Relaxed structures: CdZn5SeTe5

In CdZn5SeTe5, one Se atom in 4 was replaced by P, Sb or I. All runs used one cell of 48 atoms, in which the atoms and the lattice relaxed.

P substituting for Se in CdZn5SeTe5 (P3m1), 1 in 4, relaxed in r2SCAN:
{"group": "P3m1", "cell": {"a": 8.613, "c": 21.279}, "sites": [["Cd", "1c", "2/3", "1/3", 0.6569], ["Cd", "3d", 0.1568, 0.3135, 0.6574], ["P", "1a", 0, 0, 0.6163], ["Se", "3d", 0.0043, 0.5021, 0.6181], ["Te", "1a", 0, 0, 0.293], ["Te", "1a", 0, 0, 0.9595], ["Te", "1c", "2/3", "1/3", 0.1261], ["Te", "1c", "2/3", "1/3", 0.4604], ["Te", "1c", "2/3", "1/3", 0.7916], ["Te", "3d", 0.1659, 0.3319, 0.4596], ["Te", "3d", 0.1667, 0.3334, 0.1262], ["Te", "3d", 0.1668, 0.3336, 0.7922], ["Te", "3d", 0.5001, 0.0001, 0.9592], ["Te", "3d", 0.5001, 0.0002, 0.293], ["Zn", "1a", 0, 0, 0.1686], ["Zn", "1a", 0, 0, 0.5088], ["Zn", "1a", 0, 0, 0.8343], ["Zn", "1c", "2/3", "1/3", 0.0013], ["Zn", "1c", "2/3", "1/3", 0.3363], ["Zn", "3d", 0, 0.5, 0.8339], ["Zn", "3d", 0.0015, 0.5008, 0.5036], ["Zn", "3d", 0.1667, 0.3335, 0.0014], ["Zn", "3d", 0.1668, 0.3337, 0.336], ["Zn", "3d", 0.5001, 0.0002, 0.1686]]}

P substituting for Se in CdZn5SeTe5 (P3m1), 1 in 4, relaxed in PBEsol:
{"group": "P3m1", "cell": {"a": 8.543, "c": 21.099}, "sites": [["Cd", "1c", "2/3", "1/3", 0.6569], ["Cd", "3d", 0.1568, 0.3135, 0.6576], ["P", "1a", 0, 0, 0.6166], ["Se", "3d", 0.0046, 0.5023, 0.6185], ["Te", "1a", 0, 0, 0.293], ["Te", "1a", 0, 0, 0.9593], ["Te", "1c", "2/3", "1/3", 0.126], ["Te", "1c", "2/3", "1/3", 0.4605], ["Te", "1c", "2/3", "1/3", 0.7914], ["Te", "3d", 0.1658, 0.3316, 0.4597], ["Te", "3d", 0.1667, 0.3335, 0.1261], ["Te", "3d", 0.1668, 0.3336, 0.792], ["Te", "3d", 0.5001, 0.0001, 0.959], ["Te", "3d", 0.5002, 0.0003, 0.293], ["Zn", "1a", 0, 0, 0.1686], ["Zn", "1a", 0, 0, 0.5085], ["Zn", "1a", 0, 0, 0.8342], ["Zn", "1c", "2/3", "1/3", 0.0012], ["Zn", "1c", "2/3", "1/3", 0.3364], ["Zn", "3d", 0.0016, 0.5008, 0.5036], ["Zn", "3d", 0.1667, 0.3335, 0.0013], ["Zn", "3d", 0.1668, 0.3337, 0.3359], ["Zn", "3d", 0.5, 0.0001, 0.8338], ["Zn", "3d", 0.5001, 0.0002, 0.1686]]}

Sb substituting for Se in CdZn5SeTe5 (P3m1), 1 in 4, spin-polarized, relaxed in r2SCAN:
{"group": "P3m1", "cell": {"a": 8.635, "c": 21.45}, "sites": [["Cd", "1c", "2/3", "1/3", 0.6594], ["Cd", "3d", 0.17, 0.34, 0.6639], ["Sb", "1a", 0, 0, 0.6145], ["Se", "3d", 0.001, 0.5005, 0.6163], ["Te", "1a", 0, 0, 0.2923], ["Te", "1a", 0, 0, 0.9598], ["Te", "1c", "2/3", "1/3", 0.1262], ["Te", "1c", "2/3", "1/3", 0.4592], ["Te", "1c", "2/3", "1/3", 0.793], ["Te", "3d", 0.1665, 0.333, 0.1261], ["Te", "3d", 0.1681, 0.3363, 0.7958], ["Te", "3d", 0.1683, 0.3367, 0.4563], ["Te", "3d", 0.5003, 0.0006, 0.961], ["Te", "3d", 0.5007, 0.0014, 0.2913], ["Zn", "1a", 0, 0, 0.1687], ["Zn", "1a", 0, 0, 0.4957], ["Zn", "1a", 0, 0, 0.8355], ["Zn", "1c", "2/3", "1/3", 0.0029], ["Zn", "1c", "2/3", "1/3", 0.3351], ["Zn", "3d", 0.0013, 0.5006, 0.5011], ["Zn", "3d", 0.1663, 0.3326, 0.0024], ["Zn", "3d", 0.1678, 0.3357, 0.3331], ["Zn", "3d", 0.5001, 0.0002, 0.1678], ["Zn", "3d", 0.5011, 0.0022, 0.8375]]}

Sb substituting for Se in CdZn5SeTe5 (P3m1), 1 in 4, spin-polarized, relaxed in PBEsol:
{"group": "P3m1", "cell": {"a": 8.565, "c": 21.272}, "sites": [["Cd", "1c", "2/3", "1/3", 0.6595], ["Cd", "3d", 0.1695, 0.3391, 0.6639], ["Sb", "1a", 0, 0, 0.6144], ["Se", "3d", 0.0011, 0.5005, 0.6167], ["Te", "1a", 0, 0, 0.2925], ["Te", "1a", 0, 0, 0.9595], ["Te", "1c", "2/3", "1/3", 0.1261], ["Te", "1c", "2/3", "1/3", 0.4593], ["Te", "1c", "2/3", "1/3", 0.7928], ["Te", "3d", 0.1664, 0.3328, 0.1261], ["Te", "3d", 0.1683, 0.3365, 0.7956], ["Te", "3d", 0.1685, 0.337, 0.4563], ["Te", "3d", 0.5003, 0.0006, 0.9609], ["Te", "3d", 0.5008, 0.0015, 0.2913], ["Zn", "1a", 0, 0, 0.1688], ["Zn", "1a", 0, 0, 0.4953], ["Zn", "1a", 0, 0, 0.8351], ["Zn", "1c", "2/3", "1/3", 0.0028], ["Zn", "1c", "2/3", "1/3", 0.3352], ["Zn", "3d", 0.0011, 0.5006, 0.5015], ["Zn", "3d", 0.1662, 0.3324, 0.0023], ["Zn", "3d", 0.168, 0.336, 0.3331], ["Zn", "3d", 0.5001, 0.0002, 0.1677], ["Zn", "3d", 0.5012, 0.0023, 0.8374]]}

I substituting for Se in CdZn5SeTe5 (P3m1), 1 in 4, spin-polarized, relaxed in r2SCAN:
{"group": "P3m1", "cell": {"a": 8.655, "c": 21.515}, "sites": [["Cd", "1c", "2/3", "1/3", 0.6643], ["Cd", "3d", 0.2043, 0.4087, 0.668], ["I", "1a", 0, 0, 0.6215], ["Se", "3d", 0.5075, 0.015, 0.6111], ["Te", "1a", 0, 0, 0.2914], ["Te", "1a", 0, 0, 0.9614], ["Te", "1c", "2/3", "1/3", 0.1267], ["Te", "1c", "2/3", "1/3", 0.4539], ["Te", "1c", "2/3", "1/3", 0.7955], ["Te", "3d", 0.001, 0.5005, 0.2911], ["Te", "3d", 0.1664, 0.3329, 0.7967], ["Te", "3d", 0.1666, 0.3331, 0.1262], ["Te", "3d", 0.1673, 0.3347, 0.4568], ["Te", "3d", 0.5003, 0.0006, 0.9615], ["Zn", "1a", 0, 0, 0.1678], ["Zn", "1a", 0, 0, 0.4943], ["Zn", "1a", 0, 0, 0.838], ["Zn", "1c", "2/3", "1/3", 0.0034], ["Zn", "1c", "2/3", "1/3", 0.331], ["Zn", "3d", 0.0008, 0.5004, 0.1677], ["Zn", "3d", 0.0011, 0.5005, 0.8382], ["Zn", "3d", 0.1665, 0.333, 0.333], ["Zn", "3d", 0.1666, 0.3332, 0.0028], ["Zn", "3d", 0.5019, 0.0037, 0.4973]]}

I substituting for Se in CdZn5SeTe5 (P3m1), 1 in 4, spin-polarized, relaxed in PBEsol:
{"group": "P3m1", "cell": {"a": 8.633, "c": 21.165}, "sites": [["Cd", "1c", "2/3", "1/3", 0.6646], ["Cd", "3d", 0.1868, 0.3736, 0.6659], ["I", "1a", 0, 0, 0.6177], ["Se", "3d", 0.5036, 0.0071, 0.6155], ["Te", "1a", 0, 0, 0.2931], ["Te", "1a", 0, 0, 0.9609], ["Te", "1c", "2/3", "1/3", 0.1266], ["Te", "1c", "2/3", "1/3", 0.4577], ["Te", "1c", "2/3", "1/3", 0.7964], ["Te", "3d", 0.0001, 0.5, 0.9619], ["Te", "3d", 0.1663, 0.3327, 0.1267], ["Te", "3d", 0.1675, 0.3349, 0.7962], ["Te", "3d", 0.1698, 0.3395, 0.4575], ["Te", "3d", 0.5002, 0.0005, "7/24"], ["Zn", "1a", 0, 0, 0.168], ["Zn", "1a", 0, 0, 0.4837], ["Zn", "1a", 0, 0, 0.8362], ["Zn", "1c", "2/3", "1/3", 0.0022], ["Zn", "1c", "2/3", "1/3", 0.3325], ["Zn", "3d", 0.0001, 0.5001, 0.1669], ["Zn", "3d", 0.1664, 0.3327, 0.0021], ["Zn", "3d", 0.1676, 0.3351, 0.3321], ["Zn", "3d", 0.5002, 0.0005, 0.838], ["Zn", "3d", 0.5011, 0.0022, 0.499]]}
